Computed properties of Sr2Ru2N3F3 (Fmm2)

The starting structure is that of SrRuO3 (I4/mcm), with O replaced by equal parts of N and F in one ordered arrangement.

How was it computed?
VASP relaxed the cell in PBE, with PBE PAW potentials (N, F, Sr_sv, Ru_pv), a 520 eV cutoff, Gaussian smearing of 0.1 eV.

Computing times, on virtual CPUs of a shared server
Method | k-points | One run
PBE (VASP) | 6×6×6 | 2.4 min on 6 CPUs
SCAN (VASP) | 6×6×6 | 5.9 min on 8 CPUs
One run is the wall time to compute the 10-atom cell from scratch, at fixed geometry with those k-points, plus any analysis of its bands, orbitals and charges, which differs between methods.

A machine-learned potential finds that this structure, once disturbed, distorts and gains at least 92 meV per atom. Relaxed with PBE (Quantum ESPRESSO) in place of PBE (VASP), this cell has a mean distance from the Sr site to its 2 nearest neighbours of 2.43 Å in place of 2.47 Å, so its geometry is uncertain. The density of states is a broadened average over interpolated bands, and can be 20% or more from the value at the Fermi level itself.

Where are the atoms?
data_Sr2Ru2N3F3
_symmetry_space_group_name_H-M 'Fmm2'
_symmetry_Int_Tables_number 42
_cell_length_a 7.683
_cell_length_b 13.254
_cell_length_c 7.267
_cell_angle_alpha 90
_cell_angle_beta 90
_cell_angle_gamma 90
loop_
_atom_site_label
_atom_site_fract_x
_atom_site_fract_y
_atom_site_fract_z
N1 0.2016 0 0.4701
N2 0 0 0.1693
F1 0 0 0.77
F2 0.25 0.25 0.348
Sr1 0 0.1664 0.4981
Ru1 0.2224 0 0.2141

What does the calculation predict?
Property | PBE
Formation energy (eV/atom) | −1.309
Volume per atom (Å³) | 18.50
Density of states at E_F (states/eV per atom) | 0.19

It has no band gap in PBE, and the states at the Fermi level are mainly Ru d and N p. In Quantum ESPRESSO, PBE gives a volume per atom of 18.93 Å³. The machine-learned potential SevenNet-l3i5 has no result, as it relaxes the parent to another structure.